Relaxed structures: K2OsBr6

In K2OsBr6, one Os atom in 4 was replaced by V, Fe or Ru. All runs used one cell of 36 atoms, in which the atoms and the lattice relaxed.

K2OsBr6 (I4/m), spin-polarized, relaxed in r2SCAN:
{"group": "I4/m", "cell": {"a": 7.16, "c": 10.851}, "sites": [["Br", "4e", 0, 0, 0.2313], ["Br", "8h", 0.1993, 0.2846, 0], ["K", "4d", 0, 0.5, 0.25], ["Os", "2a", 0, 0, 0]]}

K2OsBr6 (I4/m), spin-polarized, relaxed in PBEsol:
{"group": "I4/m", "cell": {"a": 7.08, "c": 10.59}, "sites": [["Br", "4e", 0, 0, 0.2344], ["Br", "8h", 0.2059, 0.2822, 0], ["K", "4d", 0, 0.5, 0.25], ["Os", "2a", 0, 0, 0]]}

V substituting for Os in K2OsBr6 (I4/m), 1 in 4, spin-polarized, relaxed in r2SCAN:
{"group": "I4/m", "cell": {"a": 10.158, "c": 21.724}, "sites": [["Br", "4e", 0, 0, 0.1193], ["Br", "4e", 0, 0, 0.3849], ["Br", "8g", 0, 0.5, 0.1349], ["Br", "8h", 0.0267, 0.2473, 0], ["Br", "8h", 0.0381, 0.2412, 0.5], ["Br", "16i", 0.0515, 0.7389, 0.2508], ["K", "16i", 0.2382, 0.2392, 0.1186], ["Os", "2b", 0, 0, 0.5], ["Os", "4d", 0, 0.5, 0.25], ["V", "2a", 0, 0, 0]]}

V substituting for Os in K2OsBr6 (I4/m), 1 in 4, spin-polarized, relaxed in PBEsol:
{"group": "I4/m", "cell": {"a": 9.948, "c": 21.46}, "sites": [["Br", "4e", 0, 0, 0.1167], ["Br", "4e", 0, 0, 0.3841], ["Br", "8g", 0, 0.5, 0.1342], ["Br", "8h", 0.0378, 0.2452, 0], ["Br", "8h", 0.0442, 0.2442, 0.5], ["Br", "16i", 0.0442, 0.7445, 0.2501], ["K", "16i", 0.2451, 0.2472, 0.1238], ["Os", "2b", 0, 0, 0.5], ["Os", "4d", 0, 0.5, 0.25], ["V", "2a", 0, 0, 0]]}

Fe substituting for Os in K2OsBr6 (I4/m), 1 in 4, spin-polarized, relaxed in r2SCAN:
{"group": "I4/m", "cell": {"a": 10.253, "c": 21.36}, "sites": [["Br", "4e", 0, 0, 0.1204], ["Br", "4e", 0, 0, 0.383], ["Br", "8g", 0, 0.5, 0.1333], ["Br", "8h", 0.0003, 0.7581, 0.5], ["Br", "8h", 0.0014, 0.7514, 0], ["Br", "16i", 0.0537, 0.7362, 0.2503], ["Fe", "2a", 0, 0, 0], ["K", "16i", 0.2379, 0.2417, 0.1141], ["Os", "2b", 0, 0, 0.5], ["Os", "4d", 0, 0.5, 0.25]]}

Fe substituting for Os in K2OsBr6 (I4/m), 1 in 4, spin-polarized, relaxed in PBEsol:
{"group": "I4/m", "cell": {"a": 10.095, "c": 21.026}, "sites": [["Br", "4e", 0, 0, 0.1213], ["Br", "4e", 0, 0, 0.3821], ["Br", "8g", 0, 0.5, 0.1323], ["Br", "8h", 0, 0.2504, 0], ["Br", "8h", 0.0019, 0.2442, 0.5], ["Br", "16i", 0.0522, 0.739, 0.2504], ["Fe", "2a", 0, 0, 0], ["K", "16i", 0.2379, 0.2416, 0.1147], ["Os", "2b", 0, 0, 0.5], ["Os", "4d", 0, 0.5, 0.25]]}

Ru substituting for Os in K2OsBr6 (I4/m), 1 in 4, spin-polarized, relaxed in r2SCAN:
{"group": "I4/m", "cell": {"a": 10.258, "c": 21.155}, "sites": [["Br", "4e", 0, 0, 0.1179], ["Br", "4e", 0, 0, 0.3817], ["Br", "8g", 0, 0.5, 0.132], ["Br", "8h", 0.0019, 0.2443, 0], ["Br", "8h", 0.0025, 0.2421, 0.5], ["Br", "16i", 0.0507, 0.7372, 0.25], ["K", "16i", 0.2464, 0.2477, 0.1163], ["Os", "2b", 0, 0, 0.5], ["Os", "4d", 0, 0.5, 0.25], ["Ru", "2a", 0, 0, 0]]}

Ru substituting for Os in K2OsBr6 (I4/m), 1 in 4, spin-polarized, relaxed in PBEsol:
{"group": "I4/m", "cell": {"a": 10.044, "c": 21.02}, "sites": [["Br", "4e", 0, 0, 0.1183], ["Br", "4e", 0, 0, 0.3821], ["Br", "8g", 0, 0.5, 0.1321], ["Br", "8h", 0.0211, 0.2454, 0], ["Br", "8h", 0.024, 0.2448, 0.5], ["Br", "16i", 0.0446, 0.742, 0.2504], ["K", "16i", 0.2453, 0.2458, 0.1199], ["Os", "2b", 0, 0, 0.5], ["Os", "4d", 0, 0.5, 0.25], ["Ru", "2a", 0, 0, 0]]}
